Relaxed structures: InAlN2

In InAlN2, one N atom in 18 (site 2 of 6) was replaced by O, Si or S. All runs used one cell of 36 atoms, in which the atoms and the lattice relaxed.

InAlN2 (P3m1), relaxed in PBEsol (VASP):
{"group": "P3m1", "cell": {"a": 3.302, "c": 16.408}, "sites": [["Al", "1b", "1/3", "2/3", 0.3379], ["Al", "1b", "1/3", "2/3", 0.8214], ["Al", "1c", "2/3", "1/3", 0.6707], ["In", "1a", 0, 0, 0.504], ["In", "1a", 0, 0, 0.9881], ["In", "1c", "2/3", "1/3", 0.1714], ["N", "1a", 0, 0, 0.3715], ["N", "1a", 0, 0, 0.8554], ["N", "1b", "1/3", "2/3", 0.2244], ["N", "1b", "1/3", "2/3", 0.7062], ["N", "1c", "2/3", "1/3", 0.0416], ["N", "1c", "2/3", "1/3", 0.5574]]}

O substituting for N (site 2 of 6) in InAlN2 (P3m1), 1 in 18, relaxed in PBEsol (VASP):
{"group": "P31m", "cell": {"a": 5.727, "c": 16.466}, "sites": [["Al", "1a", 0, 0, 0.3376], ["Al", "1a", 0, 0, 0.825], ["Al", "2b", "1/3", "2/3", 0.3375], ["Al", "2b", "1/3", "2/3", 0.8229], ["Al", "3c", 0, 0.6519, 0.6697], ["In", "3c", 0, 0.3334, 0.9888], ["In", "3c", 0, 0.3349, 0.5031], ["In", "3c", 0, 0.6667, 0.1713], ["N", "1a", 0, 0, 0.225], ["N", "2b", "1/3", "2/3", 0.225], ["N", "2b", "1/3", "2/3", 0.7064], ["N", "3c", 0, 0.3311, 0.8522], ["N", "3c", 0, 0.3335, 0.3721], ["N", "3c", 0, 0.6666, 0.0413], ["N", "3c", 0, 0.6699, 0.5588], ["O", "1a", 0, 0, 0.7076]]}

Si substituting for N (site 2 of 6) in InAlN2 (P3m1), 1 in 18, spin-polarized, relaxed in PBEsol (VASP):
{"group": "P31m", "cell": {"a": 5.826, "c": 16.507}, "sites": [["Al", "1a", 0, 0, 0.3357], ["Al", "1a", 0, 0, 0.8372], ["Al", "2b", "1/3", "2/3", 0.3368], ["Al", "2b", "1/3", "2/3", 0.8238], ["Al", "3c", 0, 0.6016, 0.6665], ["In", "3c", 0, 0.3253, 0.5008], ["In", "3c", 0, 0.3363, 0.9931], ["In", "3c", 0, 0.6665, 0.1733], ["N", "1a", 0, 0, 0.2229], ["N", "2b", "1/3", "2/3", 0.2237], ["N", "2b", "1/3", "2/3", 0.708], ["N", "3c", 0, 0.3312, 0.3688], ["N", "3c", 0, 0.3367, 0.86], ["N", "3c", 0, 0.6553, 0.5528], ["N", "3c", 0, 0.6687, 0.0435], ["Si", "1a", 0, 0, 0.6928]]}

S substituting for N (site 2 of 6) in InAlN2 (P3m1), 1 in 18, relaxed in PBEsol (VASP):
{"group": "P31m", "cell": {"a": 5.785, "c": 16.619}, "sites": [["Al", "1a", 0, 0, 0.3357], ["Al", "1a", 0, 0, 0.8412], ["Al", "2b", "1/3", "2/3", 0.3362], ["Al", "2b", "1/3", "2/3", 0.8252], ["Al", "3c", 0, 0.6121, 0.6638], ["In", "3c", 0, 0.3277, 0.4995], ["In", "3c", 0, 0.3353, 0.993], ["In", "3c", 0, 0.6665, 0.1725], ["N", "1a", 0, 0, 0.2241], ["N", "2b", "1/3", "2/3", 0.2245], ["N", "2b", "1/3", "2/3", 0.7065], ["N", "3c", 0, 0.3325, 0.3697], ["N", "3c", 0, 0.3369, 0.8574], ["N", "3c", 0, 0.6588, 0.5542], ["N", "3c", 0, 0.6676, 0.0434], ["S", "1a", 0, 0, 0.7038]]}
